Crystal record: InAgSn8 (C222)

This crystal was derived from AuSn4 (Ccce) by replacing 50% of the Au by Ag in an ordered pattern, then replacing Au by In.

PBEsol: plane-wave DFT (our DFT code), gave the structure
HSE06: hybrid DFT (our DFT code), relaxed for itself
MACE-MPA-0: machine-learned potential, relaxed for itself
r2SCAN: meta-GGA DFT (our DFT code), relaxed for itself

Computing times, on virtual CPUs of a shared AMD EPYC server
Method | k-points | One run
PBEsol (our DFT code) | 6×6×5 | 81 s on 1 CPU
MS-B86bl (VASP) | 6×6×5 | not given
r2SCAN (our DFT code) | 6×6×5 | 73 s on 1 CPU
HISS (our DFT code) | 6×6×5 | 87 s on 8 CPUs
HSE06 (our DFT code) | 6×6×5 | 98 s on 8 CPUs
MACE-MPA-0 | n/a | under 1 s on 1 CPU
One run is the wall time to compute the 10-atom cell from scratch, at fixed geometry with those k-points, plus any analysis of its bands, orbitals and charges, which differs between methods.

A machine-learned potential finds that this structure, once disturbed, distorts and gains at least 19 meV per atom. HSE06 tends to make a metal's bands too wide and its moments too large, so a GGA is often nearer to measurement. The density of states is a broadened average over interpolated bands, and can be 20% or more from the value at the Fermi level itself.

The crystal is orthorhombic, C222 (No. 21), with a = 6.584 Å, b = 12.083 Å, c = 6.581 Å. Its sites are Sn 8l (0.145, 0.1397, 0.678), 8l (0.330, 0.1344, 0.155); Ag 2a (0, 0, 0); In 2c (0, 1/2, 1/2).

Property | PBEsol | HSE06 | MACE-MPA-0 | r2SCAN
Formation energy (eV/atom) | 0.016 | 0.142 | 0.054 | 0.163
Volume per atom (Å³) | 26.18 | 26.84 | 27.61 | 26.97
Density of states at E_F (states/eV per atom) | 0.49 | 0.43 | n/a | 0.47
Highest phonon at Γ (cm⁻¹) | 146 | n/a | 125 | 135

It has no band gap in PBEsol, and the states at the Fermi level are mainly Sn p. It has none in HISS or HSE06 either.

At 0 K, PBEsol finds a vibration that is very soft or unstable.